La3B2C2O2 (C2/m)

This crystal was built from La3B2N4 (Immm) by replacing 50% of the N by C in an ordered pattern, then replacing N by O.

r2SCAN: meta-GGA DFT (VASP), gave the structure
HSE06: hybrid DFT (VASP), at the r2SCAN geometry
PBEsol: plane-wave DFT (VASP), relaxed for itself
MACE-MPA-0: machine-learned potential, relaxed for itself

Computing times, on virtual CPUs of a shared Intel Xeon server
Method | k-points | One run
r2SCAN (VASP) | 9×6×9 | 3.1 min on 8 CPUs
PBEsol (VASP) | 9×6×9 | 2.3 min on 4 CPUs
SCAN (VASP) | 9×6×9 | 7.2 min on 4 CPUs
TM (VASP) | 9×6×9 | 2.1 min on 16 CPUs
HSE06 (VASP) | 8×6×8 | 45 min on 16 CPUs
MACE-MPA-0 | n/a | under 1 s on 1 CPU
One run is the wall time to compute the 9-atom cell from scratch, at fixed geometry with those k-points, plus any analysis of its bands, orbitals and charges, which differs between methods. HSE06 (VASP) takes its exact exchange from every second k-point along each axis.

The formation energy's elemental references include diamond-cubic C. HSE06 tends to make a metal's bands too wide and its moments too large, so a GGA is often nearer to measurement. The density of states is a broadened average over interpolated bands, and can be 20% or more from the value at the Fermi level itself.

{"space_group": "C2/m (No. 12)", "abc_angstrom": [12.8, 3.692, 6.488], "angles": [90, 119.33, 90], "sites": [["B", "4i", 0.4968, 0, 0.3597], ["C", "4i", 0.3822, 0, 0.1209], ["O", "4i", 0.6165, 0, 0.3706], ["La", "2a", 0, 0, 0], ["La", "4i", 0.1993, 0, 0.7105]]}

Method | Formation energy (eV/atom) | Volume per atom (Å³) | Bulk modulus (GPa) | Density of states at E_F (states/eV per atom)
r2SCAN | −1.546 | 14.85 | n/a | 0.19
HSE06 | n/a | n/a | n/a | 0.12
PBEsol | −1.381 | 14.39 | n/a | 0.29
MACE-MPA-0 | −1.456 | 15.11 | 97 | n/a

It has no band gap in r2SCAN, and the states at the Fermi level are mainly La d and C p. It has none in HSE06 either.

At 0 K, MACE-MPA-0 finds no imaginary vibration in a supercell of 72 atoms.